Relaxed structures: Zr3C2

Hydrostatic pressure was applied to Zr3C2. The atoms and the lattice relaxed at each pressure.

Zr3C2 (P63/mmc), at 2 GPa, relaxed in PBEsol (VASP):
{"group": "P6_3/mmc", "cell": {"a": 3.284, "c": 16.322}, "sites": [["C", "4f", "1/3", "2/3", 0.0857], ["Zr", "2a", 0, 0, 0], ["Zr", "4f", "1/3", "2/3", 0.6571]]}

Zr3C2 (P63/mmc), at 4 GPa, relaxed in PBEsol (VASP):
{"group": "P6_3/mmc", "cell": {"a": 3.271, "c": 16.226}, "sites": [["C", "4f", "1/3", "2/3", 0.086], ["Zr", "2a", 0, 0, 0], ["Zr", "4f", "1/3", "2/3", 0.6579]]}

Zr3C2 (P63/mmc), at 8 GPa, relaxed in PBEsol (VASP):
{"group": "P6_3/mmc", "cell": {"a": 3.246, "c": 16.055}, "sites": [["C", "4f", "1/3", "2/3", 0.0864], ["Zr", "2a", 0, 0, 0], ["Zr", "4f", "1/3", "2/3", 0.6594]]}
